Relaxed structures from a DFT study of interstitial Fe in AlSb (F-43m)

They can include metastable forms and reference structures, such as a clean host or a free molecule. Learned potentials proposed many of the starting structures, and made any amorphous part.

A periodic cell (Al27FeSb27, charge +2, atomic moments summing to 3.5 μB), relaxed in r2SCAN+rVV10:
55
Lattice="9.2372 0 -9.2372 0 9.2372 -9.2372 9.2372 9.2372 0" pbc="T T T"
Al 15.423 15.411 -18.449
Sb 10.776 10.749 -16.938
Sb 13.867 13.837 -16.889
Sb 16.954 16.933 -16.917
Al 6.195 9.252 -15.404
Al 9.259 12.29 -15.408
Fe 13.818 13.73 -13.91
Sb 13.864 16.954 -13.854
Sb 10.794 7.687 -13.838
Sb 7.711 10.788 -13.839
Sb 13.866 10.767 -13.841
Sb 10.823 13.835 -13.844
Sb 16.972 13.84 -13.844
Al 3.076 9.248 -12.284
Al 9.225 9.213 -12.334
Al 6.168 12.323 -12.308
Al 9.259 15.407 -12.285
Al 15.392 15.376 -12.323
Al 12.29 12.261 -12.216
Sb 10.799 4.611 -10.768
Sb 7.697 7.675 -10.776
Sb 13.862 7.679 -10.765
Sb 4.638 10.784 -10.766
Sb 16.957 10.76 -10.756
Sb 7.706 13.849 -10.763
Sb 10.797 16.932 -10.764
Sb 10.741 10.712 -10.737
Sb 13.865 13.838 -10.748
Al 6.195 3.045 -9.213
Al 9.226 6.118 -9.249
Al 3.073 6.166 -9.216
Al 6.14 9.213 -9.247
Al 12.356 9.232 -9.219
Al 3.07 12.288 -9.219
Al 9.248 12.341 -9.222
Al 9.246 18.448 -9.233
Sb 7.707 4.611 -7.679
Sb 4.636 7.683 -7.682
Sb 10.736 7.708 -7.738
Sb 7.733 10.715 -7.728
Sb 13.861 10.779 -7.678
Sb 10.793 13.846 -7.682
Al 0.025 6.169 -6.165
Al 12.286 6.251 -6.185
Al 3.068 9.225 -6.171
Al 6.257 12.265 -6.175
Al 3.098 3.086 -6.14
Al 6.166 6.146 -6.143
Al 9.254 9.232 -6.117
Sb 4.633 4.616 -4.604
Sb 7.71 7.678 -4.612
Sb 10.798 10.776 -4.614
Al 3.095 6.148 -3.072
Al 0.03 3.043 -3.042
Al 6.196 9.22 -3.041

A periodic cell (Al27FeSb27, charge +4), relaxed in r2SCAN+rVV10:
55
Lattice="9.2372 0 -9.2372 0 9.2372 -9.2372 9.2372 9.2372 0" pbc="T T T"
Sb 10.764 10.769 -16.948
Sb 13.87 13.832 -16.897
Sb 16.948 16.939 -16.946
Al 9.237 6.198 -15.419
Al 12.299 9.282 -15.411
Sb 10.791 7.692 -13.857
Sb 13.859 10.851 -13.857
Sb 16.898 13.832 -13.871
Sb 13.852 16.89 -13.857
Sb 7.695 10.76 -13.85
Sb 10.813 13.839 -13.845
Fe 13.853 13.847 -13.846
Al 9.239 3.067 -12.3
Al 6.177 6.186 -12.299
Al 9.23 9.238 -12.332
Al 15.415 9.281 -12.298
Al 12.259 12.295 -12.259
Sb 10.787 4.607 -10.787
Sb 7.713 7.683 -10.763
Sb 13.859 7.691 -10.791
Sb 4.626 10.761 -10.783
Sb 16.947 10.771 -10.762
Sb 7.696 13.837 -10.78
Sb 13.841 13.838 -10.812
Sb 10.764 16.941 -10.763
Sb 10.75 10.722 -10.75
Al 9.236 0.015 -9.236
Al 6.174 3.068 -9.236
Al 9.238 6.142 -9.237
Al 3.052 6.199 -9.237
Al 15.422 6.197 -9.235
Al 6.141 9.236 -9.248
Al 12.334 9.238 -9.23
Al 9.24 12.342 -9.24
Sb 7.687 4.609 -7.687
Sb 4.616 7.693 -7.684
Sb 10.763 7.683 -7.715
Sb 7.73 10.718 -7.734
Sb 13.85 10.759 -7.693
Sb 10.777 13.837 -7.695
Al 6.181 0.002 -6.179
Al 3.082 3.09 -6.156
Al 9.236 3.068 -6.175
Al 6.148 6.176 -6.15
Al 12.298 6.185 -6.179
Al 6.224 12.287 -6.221
Al 9.246 9.236 -6.145
Sb 4.618 4.596 -4.619
Sb 7.683 7.691 -4.618
Sb 10.779 10.759 -4.627
Al 3.056 0.004 -3.057
Al 6.156 3.091 -3.084
Al 3.088 6.176 -3.087
Al 9.238 6.199 -3.052
Al 3.064 3.066 -0.001

A periodic cell (Al27FeSb27, charge +4, atomic moments summing to 3.6 μB), relaxed in r2SCAN+rVV10:
55
Lattice="9.2372 0 -9.2372 0 9.2372 -9.2372 9.2372 9.2372 0" pbc="T T T"
Sb 10.752 10.764 -16.933
Sb 13.853 13.852 -16.885
Sb 16.928 16.946 -16.923
Al 9.241 6.211 -15.405
Al 12.282 9.264 -15.399
Fe 13.822 13.776 -13.902
Sb 16.945 13.85 -13.853
Sb 10.777 7.697 -13.836
Sb 7.69 10.791 -13.835
Sb 13.842 10.802 -13.842
Sb 10.776 13.857 -13.836
Sb 13.849 16.968 -13.848
Al 9.242 3.078 -12.281
Al 6.175 6.203 -12.318
Al 12.314 6.183 -12.309
Al 9.21 9.244 -12.332
Al 15.407 9.262 -12.287
Al 12.222 12.272 -12.233
Sb 10.782 4.619 -10.765
Sb 13.842 7.694 -10.769
Sb 4.613 10.791 -10.765
Sb 16.933 10.772 -10.757
Sb 13.832 13.846 -10.789
Sb 7.685 13.857 -10.765
Sb 10.767 16.946 -10.764
Sb 7.698 7.696 -10.75
Sb 10.718 10.717 -10.722
Al 9.226 0.012 -9.233
Al 6.171 3.086 -9.227
Al 12.286 3.08 -9.216
Al 9.218 6.146 -9.234
Al 3.046 6.201 -9.222
Al 15.41 6.203 -9.225
Al 6.114 9.243 -9.243
Al 12.338 9.254 -9.216
Al 9.224 12.36 -9.225
Sb 7.683 4.617 -7.674
Sb 4.607 7.695 -7.676
Sb 10.727 7.715 -7.729
Sb 7.719 10.718 -7.736
Sb 13.842 10.789 -7.685
Sb 10.764 13.856 -7.685
Al 6.18 0.049 -6.168
Al 9.233 3.081 -6.162
Al 12.259 6.259 -6.159
Al 6.248 12.273 -6.191
Al 3.073 3.118 -6.149
Al 6.145 6.184 -6.14
Al 9.234 9.254 -6.12
Sb 4.608 4.615 -4.606
Sb 7.681 7.696 -4.608
Sb 10.77 10.79 -4.619
Al 6.148 3.116 -3.069
Al 3.045 0.046 -3.05
Al 9.223 6.204 -3.046

A periodic cell (Al27FeSb27, atomic moments summing to 2.2 μB), relaxed in r2SCAN+rVV10:
55
Lattice="9.2372 0 -9.2372 0 9.2372 -9.2372 9.2372 9.2372 0" pbc="T T T"
Sb 10.778 10.778 -16.936
Sb 13.864 13.861 -16.935
Sb 16.937 16.944 -16.938
Al 9.247 12.312 -15.396
Al 15.388 12.319 -15.39
Al 12.349 15.373 -15.367
Sb 10.777 7.694 -13.861
Sb 7.703 10.778 -13.855
Sb 13.858 10.783 -13.856
Sb 16.93 13.86 -13.861
Sb 13.856 16.951 -13.856
Sb 10.784 13.865 -13.847
Fe 13.848 13.893 -13.837
Al 9.234 9.225 -12.316
Al 6.162 12.316 -12.316
Al 12.326 12.321 -12.322
Al 9.246 15.399 -12.305
Al 15.36 15.37 -12.347
Sb 10.777 4.615 -10.781
Sb 7.679 7.673 -10.797
Sb 13.86 7.694 -10.779
Sb 4.623 10.777 -10.777
Sb 10.784 10.772 -10.786
Sb 16.935 10.777 -10.776
Sb 7.705 13.856 -10.774
Sb 13.848 13.863 -10.775
Sb 10.775 16.946 -10.773
Al 9.238 0.004 -9.236
Al 9.237 6.158 -9.239
Al 6.159 9.224 -9.242
Al 12.316 9.225 -9.236
Al 3.078 12.309 -9.236
Al 9.238 12.306 -9.239
Al 15.397 12.309 -9.241
Al 6.171 15.398 -9.234
Al 12.303 15.399 -9.24
Sb 7.699 4.616 -7.696
Sb 4.615 7.694 -7.697
Sb 10.793 7.675 -7.683
Sb 7.69 10.772 -7.693
Sb 13.852 10.776 -7.701
Sb 10.77 13.855 -7.701
Al 6.165 0.003 -6.165
Al 6.159 6.155 -6.157
Al 3.075 9.238 -6.163
Al 9.241 9.225 -6.16
Al 12.314 12.316 -6.161
Al 9.229 15.397 -6.168
Sb 4.619 4.616 -4.62
Sb 7.7 7.695 -4.615
Sb 10.772 10.777 -4.623
Al 3.072 0.003 -3.075
Al 3.081 6.154 -3.081
Al 6.165 9.239 -3.075
Al 9.231 12.309 -3.079

A periodic cell (Al27FeSb27, atomic moments summing to 3.3 μB), relaxed in r2SCAN+rVV10:
55
Lattice="9.2372 0 -9.2372 0 9.2372 -9.2372 9.2372 9.2372 0" pbc="T T T"
Sb 13.895 13.848 -16.961
Sb 10.774 10.798 -16.938
Sb 16.941 16.951 -16.939
Al 12.318 9.267 -15.394
Al 12.372 15.342 -15.342
Sb 10.782 7.715 -13.859
Sb 7.701 10.787 -13.851
Sb 13.854 10.85 -13.855
Fe 13.852 13.775 -13.856
Sb 16.963 13.845 -13.895
Sb 13.852 16.998 -13.861
Sb 10.752 13.847 -13.819
Al 15.332 15.338 -12.381
Al 12.318 6.17 -12.318
Al 9.202 9.204 -12.32
Al 15.393 9.266 -12.319
Al 12.236 12.287 -12.239
Sb 10.78 4.635 -10.777
Sb 7.656 7.634 -10.82
Sb 13.857 7.716 -10.783
Sb 4.628 10.784 -10.769
Sb 16.936 10.799 -10.777
Sb 7.707 13.848 -10.77
Sb 13.815 13.845 -10.752
Sb 10.772 16.954 -10.774
Sb 10.732 10.703 -10.735
Al 6.16 9.203 -9.27
Al 9.237 0.017 -9.239
Al 6.159 3.086 -9.232
Al 3.06 6.176 -9.222
Al 9.236 6.167 -9.239
Al 12.317 9.207 -9.203
Al 9.241 12.3 -9.232
Sb 7.696 4.635 -7.697
Sb 10.811 7.642 -7.662
Sb 4.618 7.716 -7.692
Sb 7.74 10.705 -7.736
Sb 13.852 10.786 -7.704
Sb 10.782 13.846 -7.699
Al 6.169 0.026 -6.17
Al 3.088 3.083 -6.151
Al 9.229 3.085 -6.16
Al 0.02 6.171 -6.18
Al 6.157 6.17 -6.156
Al 9.273 9.207 -6.155
Al 6.233 12.29 -6.234
Sb 4.622 4.633 -4.616
Sb 7.692 7.716 -4.617
Sb 10.775 10.787 -4.622
Al 3.071 0.027 -3.068
Al 0.01 3.086 -3.078
Al 6.157 3.086 -3.078
Al 9.22 6.175 -3.06
Al 3.079 3.084 -0.007
Al 6.179 6.176 -0.019

A periodic cell (Al27FeSb27, charge -2), relaxed in r2SCAN+rVV10:
55
Lattice="9.2372 0 -9.2372 0 9.2372 -9.2372 9.2372 9.2372 0" pbc="T T T"
Sb 13.857 13.75 -17.304
Sb 10.788 10.737 -16.977
Sb 16.856 16.915 -17.007
Al 6.193 9.266 -15.392
Al 12.742 15.198 -15.39
Al 18.244 15.311 -15.396
Al 9.439 12.366 -15.332
Al 14.443 12.753 -14.927
Sb 10.637 7.582 -13.907
Sb 13.789 10.393 -13.946
Sb 7.805 10.797 -13.876
Sb 11.012 13.918 -13.772
Sb 16.587 13.902 -13.83
Sb 13.896 17.046 -13.798
Fe 13.772 14.345 -13.357
Al 12.732 12.311 -12.475
Al 6.194 12.293 -12.35
Al 18.252 12.345 -12.407
Al 9.331 15.361 -12.354
Al 9.357 9.299 -12.278
Al 6.181 6.375 -12.107
Sb 10.653 4.581 -10.873
Sb 13.835 7.632 -10.836
Sb 4.649 10.721 -10.832
Sb 16.847 10.736 -10.815
Sb 10.974 10.874 -10.832
Sb 7.811 13.795 -10.848
Sb 10.775 16.955 -10.777
Sb 7.832 7.817 -10.653
Sb 13.894 13.94 -10.664
Al 18.428 9.229 -9.267
Al 6.18 3.089 -9.21
Al 9.351 6.189 -9.158
Al 12.341 9.206 -9.244
Al 9.259 12.177 -9.239
Al 12.254 15.381 -9.198
Al 6.237 9.336 -9.136
Sb 7.803 4.587 -7.664
Sb 4.652 7.644 -7.745
Sb 13.854 10.793 -7.682
Sb 10.677 13.852 -7.676
Sb 10.988 7.61 -7.575
Sb 7.633 10.933 -7.547
Al 2.965 9.022 -6.256
Al 9.255 9.224 -6.301
Al 6.192 6.119 -6.171
Al 12.263 12.319 -6.164
Sb 7.796 7.639 -4.673
Sb 4.622 4.588 -4.641
Sb 10.67 10.814 -4.638
Al 3.025 6.105 -3.134
Al 6.197 9.091 -3.14
Al 12.26 9.287 -3.12
Al 2.99 2.99 -0.193
Al 6.216 6.089 -0.167

A periodic cell (Al27FeSb27, charge -2, atomic moments summing to 1.9 μB), relaxed in r2SCAN+rVV10:
55
Lattice="9.2372 0 -9.2372 0 9.2372 -9.2372 9.2372 9.2372 0" pbc="T T T"
Sb 13.882 13.756 -17.194
Sb 10.765 10.74 -16.982
Sb 16.921 16.884 -17.001
Al 6.212 9.212 -15.42
Al 9.278 12.3 -15.389
Al 12.591 15.142 -15.322
Al 14.479 12.942 -14.755
Sb 10.718 7.622 -13.899
Sb 13.781 10.535 -13.928
Sb 7.749 10.741 -13.863
Sb 16.837 13.867 -13.885
Sb 10.753 13.875 -13.845
Sb 13.919 17.028 -13.804
Fe 13.63 14.501 -13.182
Al 12.506 12.361 -12.499
Al 9.351 9.277 -12.286
Al 6.165 12.271 -12.34
Al 6.347 6.284 -12.198
Sb 10.723 4.59 -10.84
Sb 13.863 7.655 -10.826
Sb 4.634 10.704 -10.809
Sb 16.904 10.747 -10.847
Sb 10.919 10.851 -10.805
Sb 7.748 13.783 -10.814
Sb 10.759 16.905 -10.827
Sb 7.834 7.803 -10.658
Sb 13.902 13.909 -10.681
Al 6.21 3.065 -9.245
Al 9.361 6.185 -9.17
Al 12.333 9.197 -9.246
Al 9.231 12.173 -9.225
Al 12.265 15.37 -9.235
Al 6.259 9.335 -9.14
Sb 4.636 7.664 -7.771
Sb 7.755 4.608 -7.706
Sb 13.893 10.759 -7.713
Sb 10.745 13.817 -7.72
Sb 10.973 7.612 -7.577
Sb 7.634 10.927 -7.536
Al 9.252 9.227 -6.311
Al 6.162 6.135 -6.191
Al 3.014 9.097 -6.247
Al 12.31 12.289 -6.186
Al 9.174 15.316 -6.19
Sb 7.731 7.688 -4.696
Sb 10.733 10.769 -4.662
Sb 4.629 4.582 -4.649
Al 9.163 12.322 -3.169
Al 3.068 6.117 -3.122
Al 9.193 6.128 -3.124
Al 6.164 9.162 -3.15
Al 12.279 9.252 -3.122
Al 3.036 3.008 -0.125
Al 6.192 6.095 -0.115
Al 9.214 9.208 -0.059

A periodic cell (Al27FeSb27, charge -2, atomic moments summing to 2.8 μB), relaxed in r2SCAN+rVV10:
55
Lattice="9.2372 0 -9.2372 0 9.2372 -9.2372 9.2372 9.2372 0" pbc="T T T"
Sb 10.826 10.759 -16.981
Sb 13.962 13.778 -17.036
Sb 16.994 16.909 -16.995
Al 12.438 15.262 -15.454
Al 15.485 18.451 -15.485
Al 14.433 13.228 -14.451
Sb 17.033 13.733 -14.005
Sb 10.798 7.659 -13.898
Sb 7.729 10.736 -13.876
Sb 13.856 10.684 -13.852
Sb 10.677 13.835 -13.865
Sb 13.892 17.007 -13.89
Fe 13.042 14.645 -13.047
Al 15.453 15.225 -12.469
Al 12.357 12.255 -12.356
Al 3.111 9.246 -12.335
Al 9.26 9.181 -12.322
Al 6.193 12.276 -12.331
Sb 7.669 7.628 -10.859
Sb 10.805 4.59 -10.812
Sb 13.893 7.661 -10.801
Sb 4.676 10.73 -10.784
Sb 10.781 10.743 -10.784
Sb 16.979 10.758 -10.823
Sb 7.751 13.816 -10.801
Sb 10.837 16.91 -10.827
Sb 13.869 13.828 -10.679
Al 9.279 6.176 -9.287
Al 12.32 9.187 -9.262
Al 3.128 12.289 -9.287
Al 6.217 15.355 -9.29
Al 9.285 18.446 -9.286
Al 6.238 3.006 -9.228
Al 3.103 6.172 -9.207
Al 6.318 9.257 -9.219
Al 9.211 12.199 -9.203
Sb 10.814 13.816 -7.752
Sb 7.737 4.634 -7.733
Sb 10.835 7.649 -7.682
Sb 4.682 7.712 -7.725
Sb 13.883 10.734 -7.734
Sb 7.588 10.907 -7.581
Al 9.22 9.267 -6.301
Al 9.23 3.006 -6.233
Al 6.184 6.142 -6.174
Al 3.102 9.199 -6.191
Al 12.338 12.274 -6.19
Al 9.29 15.348 -6.22
Sb 7.733 7.711 -4.669
Sb 10.8 10.727 -4.664
Sb 4.65 4.576 -4.647
Al 3.109 6.121 -3.112
Al 9.207 6.173 -3.086
Al 6.192 9.197 -3.1
Al 9.286 12.285 -3.134

A periodic cell (Al27FeSb27, charge -4), relaxed in r2SCAN+rVV10:
55
Lattice="9.2372 0 -9.2372 0 9.2372 -9.2372 9.2372 9.2372 0" pbc="T T T"
Sb 13.993 13.99 -17.162
Sb 10.853 10.871 -16.957
Sb 17.035 17.017 -17.03
Al 12.398 9.336 -15.39
Al 9.303 12.384 -15.378
Al 12.829 14.982 -14.953
Al 14.891 12.976 -14.893
Sb 17.162 13.972 -13.985
Sb 13.957 17.185 -13.96
Sb 10.834 7.766 -13.897
Sb 7.783 10.792 -13.875
Sb 13.783 10.874 -13.78
Sb 10.755 13.797 -13.715
Fe 13.277 13.402 -13.281
Al 14.946 14.977 -12.82
Al 15.401 9.345 -12.398
Al 9.083 9.032 -12.309
Al 6.205 12.313 -12.331
Al 11.991 12.016 -12.024
Sb 7.438 7.409 -10.957
Sb 10.798 4.671 -10.79
Sb 13.904 7.774 -10.844
Sb 4.691 10.771 -10.763
Sb 16.971 10.871 -10.846
Sb 13.696 13.765 -10.757
Sb 7.788 13.858 -10.818
Sb 10.844 16.997 -10.835
Sb 10.541 10.465 -10.557
Al 3.115 6.185 -9.268
Al 6.317 9.183 -9.251
Al 15.379 12.381 -9.304
Al 9.227 6.269 -9.236
Al 12.304 9.045 -9.102
Al 9.121 12.221 -9.122
Sb 13.874 10.792 -7.786
Sb 10.816 13.85 -7.783
Sb 7.702 4.621 -7.704
Sb 4.635 7.734 -7.708
Sb 10.946 7.426 -7.461
Sb 7.528 10.842 -7.52
Al 6.258 0.126 -6.261
Al 0.152 6.232 -6.271
Al 9.258 9.188 -6.317
Al 6.174 6.179 -6.169
Al 12.335 12.31 -6.202
Sb 10.77 10.768 -4.686
Sb 4.64 4.61 -4.638
Sb 7.714 7.742 -4.637
Al 0.06 3.151 -3.165
Al 3.147 0.085 -3.141
Al 3.111 6.186 -3.108
Al 9.271 6.199 -3.11
Al 6.276 6.243 -0.159
Al 0.091 0.108 -0.08
Al 3.172 3.155 -0.046

A periodic cell (Al27FeSb27, charge -3, atomic moments summing to 1.1 μB), relaxed in r2SCAN+rVV10:
55
Lattice="9.2372 0 -9.2372 0 9.2372 -9.2372 9.2372 9.2372 0" pbc="T T T"
Sb 10.827 10.763 -16.951
Sb 13.976 13.786 -17.048
Sb 16.98 16.884 -16.981
Al 9.282 12.291 -15.397
Al 12.497 15.241 -15.371
Al 15.426 18.408 -15.433
Al 14.435 13.239 -14.448
Sb 17.047 13.742 -13.998
Sb 10.791 7.665 -13.889
Sb 7.727 10.724 -13.892
Sb 13.866 10.675 -13.865
Sb 10.69 13.906 -13.871
Sb 13.881 17.015 -13.848
Fe 13.128 14.576 -13.128
Al 15.379 15.201 -12.494
Al 12.411 12.357 -12.423
Al 9.254 9.193 -12.297
Al 6.187 12.267 -12.337
Sb 7.647 7.592 -10.884
Sb 10.792 4.591 -10.795
Sb 13.885 7.672 -10.801
Sb 4.667 10.729 -10.77
Sb 10.822 10.804 -10.837
Sb 16.957 10.756 -10.827
Sb 7.745 13.808 -10.805
Sb 10.807 16.909 -10.807
Sb 13.862 13.88 -10.687
Al 9.263 6.189 -9.26
Al 12.296 9.206 -9.269
Al 3.135 12.305 -9.268
Al 15.409 12.289 -9.28
Al 6.201 15.346 -9.309
Al 9.272 18.461 -9.267
Al 3.107 6.157 -9.202
Al 6.324 9.239 -9.232
Al 9.224 12.185 -9.224
Sb 7.736 4.578 -7.732
Sb 10.883 7.612 -7.656
Sb 4.679 7.71 -7.728
Sb 13.891 10.726 -7.735
Sb 10.804 13.809 -7.748
Sb 7.615 10.88 -7.596
Al 9.244 9.238 -6.31
Al 6.189 6.128 -6.19
Al 3.12 9.195 -6.172
Al 12.34 12.268 -6.192
Al 9.297 15.335 -6.202
Sb 7.727 7.709 -4.679
Sb 10.789 10.726 -4.661
Sb 4.647 4.577 -4.648
Al 3.109 0.021 -3.097
Al 3.102 6.124 -3.106
Al 9.197 6.161 -3.103
Al 6.174 9.194 -3.125
Al 9.277 12.293 -3.136

A periodic cell (Al27FeSb27, charge -1, atomic moments summing to 2.6 μB), relaxed in r2SCAN+rVV10:
55
Lattice="9.2372 0 -9.2372 0 9.2372 -9.2372 9.2372 9.2372 0" pbc="T T T"
Sb 13.875 13.868 -16.96
Sb 10.786 10.78 -16.927
Sb 16.939 16.946 -16.938
Al 9.247 12.318 -15.384
Al 15.354 12.339 -15.36
Al 12.368 15.345 -15.349
Sb 10.767 7.697 -13.856
Sb 13.858 10.749 -13.853
Sb 7.705 10.776 -13.854
Sb 16.957 13.863 -13.876
Sb 13.855 16.974 -13.857
Sb 10.76 13.867 -13.835
Fe 13.852 13.889 -13.847
Al 12.356 12.338 -12.35
Al 15.341 15.34 -12.369
Al 12.308 6.156 -12.309
Al 9.232 9.229 -12.3
Al 9.234 15.394 -12.304
Sb 10.767 4.608 -10.769
Sb 7.662 7.662 -10.815
Sb 13.853 7.698 -10.77
Sb 4.625 10.773 -10.77
Sb 10.785 10.784 -10.787
Sb 16.93 10.778 -10.785
Sb 7.707 13.853 -10.772
Sb 10.774 16.947 -10.772
Sb 13.838 13.865 -10.748
Al 9.238 0.011 -9.236
Al 9.237 6.174 -9.239
Al 6.179 9.228 -9.242
Al 12.297 9.23 -9.233
Al 3.09 12.316 -9.233
Al 9.238 12.288 -9.238
Al 15.388 12.314 -9.242
Al 6.172 15.394 -9.246
Al 12.303 15.394 -9.229
Sb 7.709 4.609 -7.707
Sb 4.622 7.699 -7.705
Sb 10.806 7.669 -7.667
Sb 7.689 10.786 -7.688
Sb 13.851 10.774 -7.705
Sb 10.769 13.851 -7.704
Al 6.159 0.009 -6.16
Al 3.078 3.08 -6.16
Al 6.168 6.157 -6.167
Al 3.081 9.223 -6.156
Al 9.241 9.23 -6.177
Al 9.242 15.391 -6.171
Sb 4.619 4.63 -4.62
Sb 7.708 7.696 -4.619
Sb 10.77 10.774 -4.624
Al 3.077 0.01 -3.079
Al 6.16 3.081 -3.078
Al 6.159 9.22 -3.08
Al 9.232 12.315 -3.092

A periodic cell (Al27FeSb27, charge -1, atomic moments summing to 3.4 μB), relaxed in r2SCAN+rVV10:
55
Lattice="9.2372 0 -9.2372 0 9.2372 -9.2372 9.2372 9.2372 0" pbc="T T T"
Sb 13.885 13.845 -16.973
Sb 10.771 10.803 -16.947
Sb 16.94 16.952 -16.935
Al 12.313 9.27 -15.401
Al 12.365 15.321 -15.355
Sb 10.788 7.726 -13.856
Sb 7.697 10.789 -13.85
Sb 13.852 10.847 -13.851
Sb 16.978 13.845 -13.886
Sb 13.854 16.972 -13.861
Sb 10.752 13.842 -13.826
Fe 13.846 13.767 -13.85
Al 15.348 15.317 -12.378
Al 12.316 6.169 -12.317
Al 9.202 9.206 -12.317
Al 15.4 9.268 -12.312
Al 6.161 12.32 -12.312
Al 12.228 12.282 -12.235
Sb 10.783 4.642 -10.78
Sb 7.654 7.642 -10.82
Sb 13.857 7.723 -10.785
Sb 4.629 10.774 -10.779
Sb 16.941 10.806 -10.771
Sb 13.824 13.838 -10.754
Sb 7.699 13.867 -10.773
Sb 10.771 16.952 -10.78
Sb 10.728 10.71 -10.728
Al 6.165 9.205 -9.264
Al 9.235 0.007 -9.241
Al 6.167 3.08 -9.224
Al 3.064 6.175 -9.229
Al 9.236 6.168 -9.239
Al 12.315 9.208 -9.201
Al 9.234 12.312 -9.23
Sb 7.694 4.643 -7.692
Sb 4.617 7.719 -7.691
Sb 10.809 7.651 -7.659
Sb 7.733 10.722 -7.727
Sb 13.858 10.784 -7.698
Sb 10.785 13.864 -7.702
Al 6.172 0.012 -6.166
Al 3.084 3.083 -6.158
Al 9.223 3.078 -6.165
Al 0.029 6.174 -6.174
Al 6.161 6.17 -6.156
Al 9.268 9.213 -6.156
Al 6.227 12.307 -6.225
Sb 4.622 4.635 -4.616
Sb 7.687 7.725 -4.615
Sb 10.784 10.787 -4.623
Al 3.068 0.009 -3.073
Al 0.022 3.077 -3.074
Al 9.215 6.171 -3.07
Al 3.076 3.072 -0.022
Al 6.176 6.178 -0.019

A periodic cell (Al27FeSb27, charge +1, atomic moments summing to 2.9 μB), relaxed in r2SCAN+rVV10:
55
Lattice="9.2372 0 -9.2372 0 9.2372 -9.2372 9.2372 9.2372 0" pbc="T T T"
Sb 10.783 10.769 -16.929
Sb 13.887 13.834 -16.932
Sb 16.952 16.94 -16.924
Al 6.186 9.246 -15.398
Al 12.322 9.251 -15.39
Al 9.24 12.295 -15.402
Al 12.34 15.38 -15.37
Fe 13.849 13.76 -13.869
Sb 16.958 13.835 -13.862
Sb 10.798 7.695 -13.849
Sb 7.711 10.776 -13.837
Sb 13.866 10.84 -13.847
Sb 10.773 13.838 -13.829
Sb 13.867 16.957 -13.845
Al 3.077 9.247 -12.289
Al 9.227 9.201 -12.324
Al 15.413 9.254 -12.299
Al 6.17 12.316 -12.306
Al 9.242 15.409 -12.281
Al 15.385 15.371 -12.325
Al 12.245 12.289 -12.226
Sb 10.797 4.619 -10.773
Sb 7.697 7.66 -10.776
Sb 13.873 7.693 -10.776
Sb 4.638 10.778 -10.765
Sb 16.952 10.775 -10.759
Sb 7.713 13.842 -10.761
Sb 13.849 13.835 -10.754
Sb 10.788 16.941 -10.76
Sb 10.758 10.7 -10.736
Al 6.183 3.058 -9.216
Al 9.244 6.132 -9.231
Al 3.069 6.166 -9.217
Al 0.011 9.232 -9.227
Al 6.148 9.201 -9.248
Al 12.348 9.202 -9.207
Al 3.074 12.295 -9.233
Al 9.249 12.3 -9.228
Al 6.193 15.407 -9.23
Sb 7.702 4.619 -7.679
Sb 4.625 7.694 -7.677
Sb 10.793 7.658 -7.686
Sb 7.742 10.697 -7.722
Sb 13.86 10.774 -7.684
Sb 10.785 13.837 -7.69
Al 0.021 6.166 -6.168
Al 6.257 12.281 -6.229
Al 3.094 3.078 -6.144
Al 6.163 6.153 -6.14
Al 9.271 9.2 -6.129
Sb 4.632 4.613 -4.606
Sb 7.699 7.695 -4.603
Sb 10.79 10.774 -4.615
Al 0.022 3.057 -3.054
Al 3.097 6.153 -3.075

A periodic cell (Al27FeSb27, charge +1, atomic moments summing to 4 μB), relaxed in r2SCAN+rVV10:
55
Lattice="9.2372 0 -9.2372 0 9.2372 -9.2372 9.2372 9.2372 0" pbc="T T T"
Sb 10.779 10.761 -16.932
Sb 13.889 13.834 -16.918
Sb 16.951 16.934 -16.922
Al 6.192 9.258 -15.402
Al 9.248 12.297 -15.397
Al 12.341 15.421 -15.37
Fe 13.835 13.729 -13.882
Sb 16.972 13.837 -13.87
Sb 10.791 7.698 -13.836
Sb 7.714 10.781 -13.836
Sb 13.865 10.791 -13.847
Sb 10.792 13.834 -13.823
Sb 13.863 16.994 -13.849
Al 15.356 15.357 -12.357
Al 9.216 9.203 -12.315
Al 3.072 9.257 -12.282
Al 6.165 12.315 -12.309
Al 9.24 15.404 -12.285
Al 12.268 12.251 -12.222
Sb 10.794 4.622 -10.765
Sb 7.678 7.645 -10.797
Sb 13.866 7.695 -10.768
Sb 4.639 10.78 -10.759
Sb 16.95 10.778 -10.762
Sb 7.707 13.842 -10.767
Sb 10.789 16.934 -10.761
Sb 10.733 10.702 -10.718
Sb 13.84 13.836 -10.744
Al 6.161 9.203 -9.257
Al 6.179 3.061 -9.215
Al 9.236 6.141 -9.238
Al 3.072 6.168 -9.207
Al 12.345 9.216 -9.204
Al 3.078 12.297 -9.225
Al 9.252 12.325 -9.223
Al 6.189 15.406 -9.234
Al 9.242 18.462 -9.232
Sb 7.709 4.621 -7.682
Sb 4.639 7.698 -7.684
Sb 10.782 7.675 -7.696
Sb 7.759 10.702 -7.74
Sb 13.862 10.778 -7.684
Sb 10.793 13.846 -7.682
Al 0.032 6.168 -6.165
Al 3.077 9.23 -6.161
Al 6.256 12.252 -6.204
Al 3.098 3.08 -6.14
Al 6.168 6.154 -6.143
Al 9.275 9.215 -6.131
Sb 4.633 4.62 -4.605
Sb 7.711 7.694 -4.61
Sb 10.793 10.778 -4.612
Al 0.025 3.06 -3.058
Al 3.095 6.153 -3.07
Al 6.186 9.233 -3.054
